Relaxed structures: Rb2Cu2STe

In Rb2Cu2STe, one S atom in 6 was replaced by N, As or Sb. All runs used one cell of 36 atoms, in which the atoms and the lattice relaxed.

Rb2Cu2STe (Amm2), relaxed in r2SCAN+D3(BJ)-ATM:
{"group": "Amm2", "cell": {"a": 5.062, "b": 5.23, "c": 15.172}, "sites": [["Cu", "4c", 0.2528, 0, 0.6268], ["Rb", "2a", 0, 0, 0.0017], ["Rb", "2b", 0.5, 0, 0.2916], ["S", "2b", 0.5, 0, 0.512], ["Te", "2a", 0, 0, 0.7639]]}

N substituting for S in Rb2Cu2STe (Amm2), 1 in 6, spin-polarized, relaxed in HSE06:
{"group": "Imm2", "cell": {"a": 10.439, "b": 15.916, "c": 15.205}, "sites": [["Cu", "4c", 0.1187, 0.5, 0.3666], ["Cu", "4c", 0.1234, 0, 0.8695], ["Cu", "8e", 0.1219, 0.3367, 0.8784], ["Cu", "8e", 0.1232, 0.1664, 0.3786], ["N", "2b", 0, 0.5, 0.2776], ["Rb", "2a", 0, 0, 0.5391], ["Rb", "2b", 0, 0.5, 0.0802], ["Rb", "4c", 0.2475, 0.5, 0.7465], ["Rb", "4d", 0, 0.1653, 0.0429], ["Rb", "4d", 0, 0.3346, 0.5401], ["Rb", "8e", 0.2403, 0.17, 0.7515], ["S", "2a", 0, 0, 0.7557], ["S", "4d", 0, 0.1682, 0.2645], ["S", "4d", 0, 0.3352, 0.7632], ["Te", "4c", 0.2487, 0.5, 0.5038], ["Te", "8e", 0.2485, 0.334, 0.0139]]}

N substituting for S in Rb2Cu2STe (Amm2), 1 in 6, spin-polarized, relaxed in PBEsol:
{"group": "Imm2", "cell": {"a": 10.107, "b": 15.722, "c": 14.927}, "sites": [["Cu", "4c", 0.1206, 0.5, 0.3665], ["Cu", "4c", 0.1247, 0, 0.869], ["Cu", "8e", 0.1231, 0.3359, 0.8775], ["Cu", "8e", 0.1243, 0.166, 0.3782], ["N", "2b", 0, 0.5, 0.2779], ["Rb", "2a", 0, 0, 0.5354], ["Rb", "2b", 0, 0.5, 0.0789], ["Rb", "4c", 0.2473, 0.5, 0.7502], ["Rb", "4d", 0, 0.1654, 0.039], ["Rb", "4d", 0, 0.3339, 0.5367], ["Rb", "8e", 0.2447, 0.1691, 0.7546], ["S", "2a", 0, 0, 0.7537], ["S", "4d", 0, 0.1678, 0.2625], ["S", "4d", 0, 0.3345, 0.761], ["Te", "4c", 0.2497, 0.5, 0.5072], ["Te", "8e", 0.2481, 0.3341, 0.0165]]}

N substituting for S in Rb2Cu2STe (Amm2), 1 in 6, spin-polarized, relaxed in r2SCAN:
{"group": "Imm2", "cell": {"a": 10.187, "b": 15.895, "c": 15.108}, "sites": [["Cu", "4c", 0.1201, 0.5, 0.1333], ["Cu", "4c", 0.1245, 0, 0.6309], ["Cu", "8e", 0.1228, 0.3359, 0.6225], ["Cu", "8e", 0.1241, 0.1661, 0.1218], ["N", "2b", 0, 0.5, 0.2218], ["Rb", "2a", 0, 0, 0.9638], ["Rb", "2b", 0, 0.5, 0.4221], ["Rb", "4c", 0.2476, 0.5, 0.7502], ["Rb", "4d", 0, 0.1654, 0.4601], ["Rb", "4d", 0, 0.3339, 0.9621], ["Rb", "8e", 0.2446, 0.169, 0.7458], ["S", "2a", 0, 0, 0.7452], ["S", "4d", 0, 0.1682, 0.2366], ["S", "4d", 0, 0.3345, 0.7382], ["Te", "4c", 0.2496, 0.5, 0.9939], ["Te", "8e", 0.248, 0.3343, 0.4848]]}

N substituting for S in Rb2Cu2STe (Amm2), 1 in 6, spin-polarized, relaxed in r2SCAN+D3(BJ)-ATM:
{"group": "Imm2", "cell": {"a": 10.13, "b": 15.638, "c": 15.019}, "sites": [["Cu", "4c", 0.1204, 0, 0.6328], ["Cu", "4c", 0.1244, 0.5, 0.1304], ["Cu", "8e", 0.1229, 0.1638, 0.1226], ["Cu", "8e", 0.1241, 0.334, 0.6219], ["N", "2a", 0, 0, 0.722], ["Rb", "2a", 0, 0, 0.922], ["Rb", "2b", 0, 0.5, 0.4637], ["Rb", "4c", 0.2481, 0, 0.251], ["Rb", "4d", 0, 0.1664, 0.4618], ["Rb", "4d", 0, 0.3344, 0.9602], ["Rb", "8e", 0.2457, 0.3314, 0.2463], ["S", "2b", 0, 0.5, 0.2457], ["S", "4d", 0, 0.1656, 0.2391], ["S", "4d", 0, 0.3318, 0.7375], ["Te", "4c", 0.2496, 0, 0.4926], ["Te", "8e", 0.2479, 0.1654, 0.984]]}

As substituting for S in Rb2Cu2STe (Amm2), 1 in 6, spin-polarized, relaxed in HSE06:
{"group": "Imm2", "cell": {"a": 10.459, "b": 15.923, "c": 15.488}, "sites": [["As", "2a", 0, 0, 0.7401], ["Cu", "4c", 0.1224, 0.5, 0.1202], ["Cu", "4c", 0.1246, 0, 0.6188], ["Cu", "8e", 0.1225, 0.3311, 0.6236], ["Cu", "8e", 0.1229, 0.1673, 0.1231], ["Rb", "2a", 0, 0, 0.968], ["Rb", "2b", 0, 0.5, 0.4557], ["Rb", "4c", 0.2463, 0.5, 0.7497], ["Rb", "4d", 0, 0.165, 0.4562], ["Rb", "4d", 0, 0.3321, 0.9532], ["Rb", "8e", 0.2382, 0.3334, 0.2524], ["S", "2b", 0, 0.5, 0.2331], ["S", "4d", 0, 0.1671, 0.2353], ["S", "4d", 0, 0.3307, 0.7359], ["Te", "4c", 0.2465, 0.5, 0.9852], ["Te", "8e", 0.2491, 0.3329, 0.4902]]}

As substituting for S in Rb2Cu2STe (Amm2), 1 in 6, spin-polarized, relaxed in PBEsol:
{"group": "Imm2", "cell": {"a": 10.066, "b": 15.802, "c": 15.195}, "sites": [["As", "2b", 0, 0.5, 0.2575], ["Cu", "4c", 0.1238, 0.5, 0.3813], ["Cu", "4c", 0.1246, 0, 0.8784], ["Cu", "8e", 0.1238, 0.1675, 0.3762], ["Cu", "8e", 0.124, 0.333, 0.8764], ["Rb", "2a", 0, 0, 0.5418], ["Rb", "2b", 0, 0.5, 0.0303], ["Rb", "4c", 0.2476, 0, 0.2537], ["Rb", "4d", 0, 0.1682, 0.0428], ["Rb", "4d", 0, 0.3347, 0.5392], ["Rb", "8e", 0.2466, 0.1677, 0.7513], ["S", "2a", 0, 0, 0.7645], ["S", "4d", 0, 0.1668, 0.2621], ["S", "4d", 0, 0.3341, 0.7623], ["Te", "4c", 0.2452, 0, 0.0178], ["Te", "8e", 0.2493, 0.1673, 0.513]]}

As substituting for S in Rb2Cu2STe (Amm2), 1 in 6, spin-polarized, relaxed in r2SCAN:
{"group": "Imm2", "cell": {"a": 10.226, "b": 15.915, "c": 15.348}, "sites": [["As", "2a", 0, 0, 0.7412], ["Cu", "4c", 0.1235, 0.5, 0.1207], ["Cu", "4c", 0.1252, 0, 0.6198], ["Cu", "8e", 0.1234, 0.3314, 0.6238], ["Cu", "8e", 0.1237, 0.1671, 0.1234], ["Rb", "2a", 0, 0, 0.9711], ["Rb", "2b", 0, 0.5, 0.4574], ["Rb", "4c", 0.2471, 0.5, 0.7465], ["Rb", "4d", 0, 0.1652, 0.4592], ["Rb", "4d", 0, 0.3325, 0.9566], ["Rb", "8e", 0.241, 0.333, 0.2492], ["S", "2b", 0, 0.5, 0.2342], ["S", "4d", 0, 0.1658, 0.2365], ["S", "4d", 0, 0.3306, 0.7369], ["Te", "4c", 0.2469, 0.5, 0.9837], ["Te", "8e", 0.2492, 0.3327, 0.4884]]}

As substituting for S in Rb2Cu2STe (Amm2), 1 in 6, spin-polarized, relaxed in r2SCAN+D3(BJ)-ATM:
{"group": "Imm2", "cell": {"a": 10.169, "b": 15.668, "c": 15.245}, "sites": [["As", "2b", 0, 0.5, 0.2423], ["Cu", "4c", 0.1235, 0, 0.6207], ["Cu", "4c", 0.1252, 0.5, 0.12], ["Cu", "8e", 0.1234, 0.1688, 0.1236], ["Cu", "8e", 0.1237, 0.3329, 0.6232], ["Rb", "2a", 0, 0, 0.9574], ["Rb", "2b", 0, 0.5, 0.4713], ["Rb", "4c", 0.2468, 0, 0.2469], ["Rb", "4d", 0, 0.1675, 0.4566], ["Rb", "4d", 0, 0.3349, 0.9589], ["Rb", "8e", 0.2408, 0.167, 0.7497], ["S", "2a", 0, 0, 0.7352], ["S", "4d", 0, 0.1696, 0.2377], ["S", "4d", 0, 0.3346, 0.7373], ["Te", "4c", 0.247, 0, 0.4829], ["Te", "8e", 0.2492, 0.1674, 0.9872]]}

Sb substituting for S in Rb2Cu2STe (Amm2), 1 in 6, spin-polarized, relaxed in HSE06:
{"group": "Imm2", "cell": {"a": 10.495, "b": 15.946, "c": 15.562}, "sites": [["Cu", "4c", 0.1222, 0, 0.8825], ["Cu", "4c", 0.1261, 0.5, 0.3858], ["Cu", "8e", 0.1222, 0.1699, 0.3759], ["Cu", "8e", 0.1231, 0.332, 0.8769], ["Rb", "2a", 0, 0, 0.5446], ["Rb", "2b", 0, 0.5, 0.0186], ["Rb", "4c", 0.2425, 0, 0.2514], ["Rb", "4d", 0, 0.1689, 0.0484], ["Rb", "4d", 0, 0.336, 0.544], ["Rb", "8e", 0.2318, 0.1676, 0.7467], ["S", "2a", 0, 0, 0.7699], ["S", "4d", 0, 0.1692, 0.2642], ["S", "4d", 0, 0.3333, 0.7654], ["Sb", "2b", 0, 0.5, 0.2522], ["Te", "4c", 0.2443, 0, 0.0179], ["Te", "8e", 0.2483, 0.1676, 0.5087]]}

Sb substituting for S in Rb2Cu2STe (Amm2), 1 in 6, spin-polarized, relaxed in PBEsol:
{"group": "Imm2", "cell": {"a": 10.049, "b": 15.911, "c": 15.275}, "sites": [["Cu", "4c", 0.1241, 0, 0.6143], ["Cu", "4c", 0.1248, 0.5, 0.1204], ["Cu", "8e", 0.1237, 0.333, 0.6236], ["Cu", "8e", 0.1243, 0.1668, 0.1233], ["Rb", "2a", 0, 0, 0.9842], ["Rb", "2b", 0, 0.5, 0.4572], ["Rb", "4c", 0.245, 0.5, 0.746], ["Rb", "4d", 0, 0.1647, 0.4615], ["Rb", "4d", 0, 0.3306, 0.9553], ["Rb", "8e", 0.2412, 0.329, 0.2491], ["S", "2b", 0, 0.5, 0.2338], ["S", "4d", 0, 0.1643, 0.2369], ["S", "4d", 0, 0.3349, 0.7373], ["Sb", "2a", 0, 0, 0.7513], ["Te", "4c", 0.2422, 0.5, 0.98], ["Te", "8e", 0.249, 0.3326, 0.4873]]}

Sb substituting for S in Rb2Cu2STe (Amm2), 1 in 6, spin-polarized, relaxed in r2SCAN:
{"group": "Imm2", "cell": {"a": 10.247, "b": 15.958, "c": 15.421}, "sites": [["Cu", "4c", 0.1235, 0.5, 0.1185], ["Cu", "4c", 0.1262, 0, 0.6157], ["Cu", "8e", 0.1232, 0.3307, 0.624], ["Cu", "8e", 0.124, 0.1673, 0.1234], ["Rb", "2a", 0, 0, 0.9858], ["Rb", "2b", 0, 0.5, 0.4562], ["Rb", "4c", 0.2444, 0.5, 0.7458], ["Rb", "4d", 0, 0.1643, 0.4593], ["Rb", "4d", 0, 0.3316, 0.9551], ["Rb", "8e", 0.2345, 0.3313, 0.2497], ["S", "2b", 0, 0.5, 0.2315], ["S", "4d", 0, 0.1643, 0.2356], ["S", "4d", 0, 0.3305, 0.7365], ["Sb", "2a", 0, 0, 0.7502], ["Te", "4c", 0.2451, 0.5, 0.9811], ["Te", "8e", 0.2486, 0.3323, 0.4891]]}

Sb substituting for S in Rb2Cu2STe (Amm2), 1 in 6, spin-polarized, relaxed in r2SCAN+D3(BJ)-ATM:
{"group": "Imm2", "cell": {"a": 10.191, "b": 15.707, "c": 15.308}, "sites": [["Cu", "4c", 0.1235, 0, 0.6186], ["Cu", "4c", 0.1261, 0.5, 0.1159], ["Cu", "8e", 0.1232, 0.1698, 0.1237], ["Cu", "8e", 0.124, 0.3326, 0.6232], ["Rb", "2a", 0, 0, 0.956], ["Rb", "2b", 0, 0.5, 0.4866], ["Rb", "4c", 0.244, 0, 0.2459], ["Rb", "4d", 0, 0.1684, 0.4551], ["Rb", "4d", 0, 0.3357, 0.9588], ["Rb", "8e", 0.2343, 0.1688, 0.7502], ["S", "2a", 0, 0, 0.7326], ["S", "4d", 0, 0.1705, 0.2373], ["S", "4d", 0, 0.3365, 0.7364], ["Sb", "2b", 0, 0.5, 0.2516], ["Te", "4c", 0.2452, 0, 0.4802], ["Te", "8e", 0.2486, 0.1677, 0.9879]]}
